Computed properties of Ta2Re3 (R-3m)

Ta2Re3 was derived from Ta2Mo3 (R-3m; itself made from Mo by substitution) by replacing Mo by Re.

Structure relaxed by PBEsol in a DFT program. Relaxed separately: the machine-learned potential PET-OMat-S.

Computing times, on virtual CPUs of a shared Intel Xeon (Granite Rapids) server
Method | k-points | One run
PBEsol | 10×10×10 | 51 s on 1 CPU
r2SCAN | 10×10×10 | 1.8 min on 1 CPU
PET-OMat-S | n/a | under 1 s on 1 CPU
One run is the wall time to compute the 5-atom cell from scratch, at fixed geometry with those k-points, plus any analysis of its bands, orbitals and charges, which differs between methods.

The plasma energy is the unscreened one, from the bands' slopes on the Fermi surface, which was sampled on a fine grid of its own, and not on the k-mesh. It is not the plasmon's energy, which is shifted by transitions between bands. Among metals that have been measured, Drude fits to optical data mostly come within 10% of such values for simple and noble metals. They are up to about 40% lower for transition metals and their compounds, and lower still for strongly correlated ones. The mean over directions is a root mean square. Spin-orbit coupling can matter with Re and Ta: in tests on metals with 5d elements, it lowered the plasma energy by 5% typically and 17% at most. The resistivity is only the part that phonons cause in a perfect, ordered crystal, by the Boltzmann equation with harmonic phonons and no thermal expansion. In tests, half of 39 compounds measured 1.2 to 2 times PBEsol's, in part from their defects. A third measured more, carbides often several times as much, and a few somewhat less. Spin-orbit coupling is left out, and can matter with Re or Ta: in tests with Ta, W, Re, Ir and Pt, leaving it out put the resistivity 4 to 36% low. The mean over directions is the inverse of the mean conductivity, and is near a polycrystal's value.

Property | Method and value
Formation energy (eV/atom) | PBEsol gives −0.172, PET-OMat-S gives −0.192
Volume per atom (Å³) | PBEsol gives 15.68, PET-OMat-S gives 16.21
Resistivity from phonons at 300 K (mean over directions), in μΩ cm | PBEsol gives 13.6
Drude plasma energy (mean over directions), in eV | PBEsol gives 6.41

It has no band gap in PBEsol, and the states at the Fermi level are mainly Re d and Ta d.

At 0 K, PBEsol finds no imaginary vibration in a supercell of 135 atoms.

The crystal is trigonal (R-3m). Its primitive cell in POSCAR format:
Ta2Re3
1.0
2.2239 1.284 4.5758
-2.2239 1.284 4.5758
0 -2.5679 4.5758
Re Ta
3 2
Direct
0.7984 0.7984 0.7984
0.2016 0.2016 0.2016
0 0 0
0.6006 0.6006 0.6006
0.3994 0.3994 0.3994